Ge2V2Te5 (P3m1)

Ge2V2Te5 was modelled from Ge2V2Te5 (P-3m1; itself made from Ge2Sb2Te5 by substitution) by rearranging the V and Ge atoms into a pattern of space group P3m1.

Method
We optimised the atoms and lattice with plane-wave rVV10 in the DFT code, keeping the symmetry. We then ran r2SCAN+rVV10 on the result.

Computing times, on virtual CPUs of a shared Intel Xeon (Granite Rapids) server
Method | k-points | One run
rVV10 | 9×9×1 | 2.9 min on 8 CPUs
r2SCAN+rVV10 | 9×9×1 | 5.8 min on 4 CPUs
HSEsol | 5×5×1 | 11 min on 16 CPUs
One run is the wall time to compute the 18-atom cell from scratch, at fixed geometry with those k-points, plus any analysis of its bands, orbitals and charges, which differs between methods.

A machine-learned potential finds that this structure, once disturbed, distorts and gains at least 9 meV per atom. The density of states is a broadened average over interpolated bands, and can be 20% or more from the value at the Fermi level itself. The orbitals' densities at the program's own Fermi level add up to more than the rVV10 density of states. Two such values in three are over 10% too low, and some by half. Bulk Ge2V2Te5 (P3m1 order) was computed with parallel spins. At its relaxed geometry under rVV10, the lower of two antiparallel starts ends within 15 meV per magnetic atom, so the true order is left open. The geometry comes from the rVV10 functional, which tends to make lattice constants too large, by up to about 3%.

Structure
The crystal is trigonal (P3m1). Its primitive cell in fractional coordinates:
a, b, c = 4.054, 4.054, 34.869 Å; α, β, γ = 90°, 90°, 120°
V 0 0 0.3484
V 0 0 0.6548
V 0.3333 0.6667 0.4478
V 0.3333 0.6667 0.9439
Ge 0 0 0.8285
Ge 0 0 0.1749
Ge 0.6667 0.3333 0.0576
Ge 0.6667 0.3333 0.551
Te 0 0 0.9883
Te 0 0 0.4938
Te 0.6667 0.3333 0.401
Te 0.6667 0.3333 0.8995
Te 0.3333 0.6667 0.1023
Te 0.3333 0.6667 0.6024
Te 0.3333 0.6667 0.308
Te 0.3333 0.6667 0.7847
Te 0.6667 0.3333 0.2185
Te 0.6667 0.3333 0.6947

Properties
Method | Formation energy (eV/atom) | Spin moment per atom (μB) | Volume per atom (Å³) | Density of states within 0.4 eV of E_F (states/eV per atom)
rVV10 | −0.102 | 0.49 | 27.58 | 0.65
r2SCAN+rVV10 | n/a | 0.50 | n/a | 0.57

It has no band gap in rVV10, and the states at the Fermi level are mainly V d.